Relaxed structures: Tl3VSe4

The amount of P in Tl3VSe4 was varied, by putting it in place of one Se atom in cells of 32, 16 and 8 atoms. In each cell the atoms and the lattice relaxed.

Tl3VSe4 (I-43m), relaxed in PBE (GPAW):
{"group": "I-43m", "cell": {"a": 7.89}, "sites": [["Se", "8c", 0.1682, 0.1682, 0.8318], ["Tl", "6b", 0, 0, 0.5], ["V", "2a", 0, 0, 0]]}

P substituting for Se in Tl3VSe4 (I-43m), 6.25% P, spin-polarized, relaxed in PBEsol (Quantum ESPRESSO):
{"group": "R3m", "cell": {"a": 10.719, "c": 26.588}, "sites": [["P", "3a", 0, 0, 0.1645], ["Se", "3a", 0, 0, 0.4134], ["Se", "3a", 0, 0, 0.6676], ["Se", "3a", 0, 0, 0.914], ["Se", "9b", 0.2171, 0.4342, 0.9439], ["Se", "9b", 0.2176, 0.4353, 0.6943], ["Se", "9b", 0.2178, 0.4355, 0.4487], ["Se", "9b", 0.2183, 0.4366, 0.195], ["Tl", "9b", 0.0025, 0.5012, 0.002], ["Tl", "9b", 0.0027, 0.5013, 0.7497], ["Tl", "9b", 0.1676, 0.3351, 0.5823], ["Tl", "9b", 0.1764, 0.3528, 0.8307], ["V", "3a", 0, 0, 0.2491], ["V", "3a", 0, 0, 0.4992], ["V", "3a", 0, 0, 0.7533], ["V", "3a", 0, 0, 0.9995]]}

P substituting for Se in Tl3VSe4 (I-43m), 12.5% P, spin-polarized, relaxed in PBEsol (Quantum ESPRESSO):
{"group": "R3m", "cell": {"a": 10.593, "c": 13.411}, "sites": [["P", "3a", 0, 0, 0.3348], ["Se", "3a", 0, 0, 0.8261], ["Se", "9b", 0.0985, 0.5493, 0.2265], ["Se", "9b", 0.1007, 0.5504, 0.7214], ["Tl", "9b", 0.0153, 0.5077, 0.9997], ["Tl", "9b", 0.1678, 0.3356, 0.8324], ["V", "3a", 0, 0, 0.5027], ["V", "3a", 0, 0, 0.9966]]}

P substituting for Se in Tl3VSe4 (I-43m), 25% P, relaxed in PBEsol (Quantum ESPRESSO):
{"group": "R3m", "cell": {"a": 9.883, "c": 7.346}, "sites": [["P", "3a", 0, 0, 0.6566], ["Se", "9b", 0.212, 0.4239, 0.7633], ["Tl", "9b", 0.0223, 0.5112, 0.0281], ["V", "3a", 0, 0, 0.9691]]}

P substituting for Se in Tl3VSe4 (I-43m), 25% P, relaxed in PBE (GPAW):
{"group": "R3m", "cell": {"a": 10.586, "c": 7.187}, "sites": [["P", "3a", 0, 0, 0.677], ["Se", "9b", 0.2155, 0.431, 0.7721], ["Tl", "9b", 0.1696, 0.3392, 0.3374], ["V", "3a", 0, 0, 0.9944]]}
